Cs3RbO2 (P-4m2)

Cs3RbO2 was built from Cs3RbS2 (P-4m2) by replacing S by O.

Method
We optimised the atoms and lattice with plane-wave HSE06 in our DFT code, keeping the symmetry. For comparison we relaxed it with r2SCAN (our DFT code) and the machine-learned potential SevenNet-l3i5.

Computing times, on virtual CPUs of a shared AMD EPYC server
Method | k-points | One run
HSE06 (our DFT code) | 5×5×4 | 46 s on 2 CPUs
HSE06 (VASP) | 3×3×2 | not given
r2SCAN (our DFT code) | 5×5×4 | 21 s on 1 CPU
r2SCAN+rVV10 (our DFT code) | 5×5×4 | 18 s on 1 CPU
SCAN+rVV10 (VASP) | 5×5×4 | not given
B3PW91 (VASP) | 3×3×2 | not given
SevenNet-l3i5 | n/a | under 1 s on 1 CPU
One run is the wall time to compute the 6-atom cell from scratch, at fixed geometry with those k-points, plus any analysis of its bands, orbitals and charges, which differs between methods. Semilocal runs correct the energies, forces and stresses of HSE06 (VASP) and B3PW91 (VASP) for a coarse k-mesh, and a single run's time leaves them out.

A machine-learned potential finds that this structure, once disturbed, distorts and gains at least 47 meV per atom.

Structure
data_Cs3RbO2
_symmetry_space_group_name_H-M 'P-4m2'
_symmetry_Int_Tables_number 115
_cell_length_a 5.02
_cell_length_b 5.02
_cell_length_c 7.1
_cell_angle_alpha 90
_cell_angle_beta 90
_cell_angle_gamma 90
loop_
_atom_site_label
_atom_site_fract_x
_atom_site_fract_y
_atom_site_fract_z
O1 0 0.5 0.2546
Rb1 0 0 0.5
Cs1 0 0 0
Cs2 0.5 0.5 0
Cs3 0.5 0.5 0.5

Stability
At 0 K, PBEsol in our DFT code finds it unstable, with imaginary vibration at the zone centre (down to 26i cm⁻¹).

Properties
Property | Method and value
Band gap (eV) | HSE06 gives 2.70, r2SCAN gives 1.92
Formation energy (eV/atom) | HSE06 gives −0.816, r2SCAN gives −1.043, SevenNet-l3i5 gives −0.872
Volume per atom (Å³) | HSE06 gives 29.81, r2SCAN gives 29.65, SevenNet-l3i5 gives 31.04
Harmonic-mean electron mass (m_e) | r2SCAN gives 0.371
Harmonic-mean hole mass (m_e) | r2SCAN gives 2.50
Highest TO phonon at Γ (cm⁻¹) | SevenNet-l3i5 gives 223

In HSE06 the gap is nearly direct; the conduction edge is mainly Cs s and Rb s. Local-orbital LDA in the program CP2K disagrees on the highest TO phonon at Γ, giving 286 cm⁻¹.